Orthorhombic Cd3MgZnSeTe4 from first principles

This crystal was derived from Cd3Hg2SeTe4 (I-4m2; itself made from CdTe by substitution) by replacing 50% of the Hg by Zn in an ordered pattern, then replacing Hg by Mg.

We optimised the atoms and lattice with plane-wave r2SCAN in VASP, keeping the symmetry. We then ran the hybrid HSE06@PBE (GPAW) on the result. For comparison we relaxed it with PBE (VASP).

Computing times, on virtual CPUs of a shared server
Method | k-points | One run
r2SCAN (VASP) | 3×3×3 | not given
r2SCAN (GPAW) | 3×3×3 | 41 min on 8 CPUs
PBE (VASP) | 3×3×3 | not given
rSCAN (VASP) | 3×3×3 | not given
HSE06@PBE (GPAW) | 2×2×2 | 7.7 min on 8 CPUs
One run is the wall time to compute the 20-atom cell from scratch, at fixed geometry with those k-points, plus any analysis of its bands, orbitals and charges, which differs between methods.

Spin-orbit coupling is left out of the properties listed below, though the crystal holds Te.

Property | r2SCAN | HSE06@PBE | PBE
Band gap (eV) | 1.44 | 1.66 | 0.87
Formation energy (eV/atom) | −0.688 | n/a | −0.564
Volume per atom (Å³) | 32.23 | n/a | 33.16
Harmonic-mean electron mass (m_e) | 0.126 | n/a | 0.086
Harmonic-mean hole mass (m_e) | 0.27 | n/a | 0.21

In r2SCAN the gap is direct; the valence edge is mainly Te p; the conduction edge is mainly Cd s and Te s.

At 0 K, the machine-learned potential PET-OMat-S finds no imaginary vibration in a supercell of 80 atoms.

{"space_group": "C222 (No. 21)", "abc_angstrom": [6.379, 31.675, 6.381], "angles": [90, 90, 90], "sites": [["Se", "4k", 0.25, 0.75, 0.2469], ["Cd", "2a", 0, 0, 0], ["Cd", "2c", 0, 0.5, 0.5], ["Cd", "4h", 0, 0.2956, 0.5], ["Cd", "4g", 0, 0.2033, 0], ["Te", "8l", 0.2426, 0.0538, 0.7428], ["Te", "8l", 0.2419, 0.1503, 0.26], ["Zn", "4h", 0, 0.1018, 0.5], ["Mg", "4g", 0, 0.3975, 0]]}

Mg has 4 Te at 2.79 Å; Zn has 4 Te at 2.66 to 2.67 Å.